Cubic Ta2MoHg from first principles

Ta2MoHg was derived from Ta2MoZn (Fm-3m; itself made from Ta2MoRu by substitution) by replacing Zn by Hg.

Our DFT code relaxed the cell in PBEsol, with our DFT code's soft PAW datasets, plane waves to 420 eV, Gaussian smearing of 0.1 eV. A copy was also relaxed with the machine-learned potential PET-OMAD-S, r2SCAN (our DFT code) and LDA (GPAW).

Computing times, on virtual CPUs of a shared Intel Xeon (Granite Rapids) server
Method | k-points | One run
PBEsol (our DFT code) | 10×10×10 | 13 s on 1 CPU
LDA (GPAW) | 10×10×10 | not given
r2SCAN (our DFT code) | 10×10×10 | 11 s on 1 CPU
PET-OMAD-S | n/a | under 1 s on 1 CPU
One run is the wall time to compute the 4-atom cell from scratch, at fixed geometry with those k-points, plus any analysis of its bands, orbitals and charges, which differs between methods.

A machine-learned potential finds that this structure, once disturbed, distorts and gains at least 68 meV per atom. The density of states is a broadened average over interpolated bands, and can be 20% or more from the value at the Fermi level itself. The Fermi velocity is from interpolated bands, which at times puts it 10 to 20% too low.

The crystal is cubic (Fm-3m). Its primitive cell in POSCAR format:
Ta2MoHg
1.0
0 3.2669 3.2669
3.2669 0 3.2669
3.2669 3.2669 0
Hg Mo Ta
1 1 2
Direct
0 0 0
0.5 0.5 0.5
0.25 0.25 0.25
0.75 0.75 0.75

At 0 K, PBEsol finds it unstable against strain, though PBEsol in the program VASP finds no imaginary vibration at the zone centre. In PBEsol it is unstable against its elements.

Property | Method and value
Formation energy (eV/atom) | PBEsol gives 0.270, PET-OMAD-S gives 0.258, r2SCAN gives 0.296, LDA gives 0.262
Volume per atom (Å³) | PBEsol gives 17.43, PET-OMAD-S gives 17.39, r2SCAN gives 17.78, LDA gives 17.07
Density of states at E_F (states/eV per atom) | PBEsol gives 0.26, r2SCAN gives 0.16, LDA gives 0.28
Highest phonon at Γ (cm⁻¹) | PBEsol gives 188, PET-OMAD-S gives 178, r2SCAN gives 197, LDA gives 188
Mean Fermi velocity (10⁵ m/s) | PBEsol gives 2.4, r2SCAN gives 2.3, LDA gives 2.5

It has no band gap in PBEsol, and the states at the Fermi level are mainly Ta d. With 14×14×14 k-points in place of 10×10×10, PBEsol gives a density of states at E_F of 0.35 states/eV per atom and a mean Fermi velocity of 2.9 × 10⁵ m/s.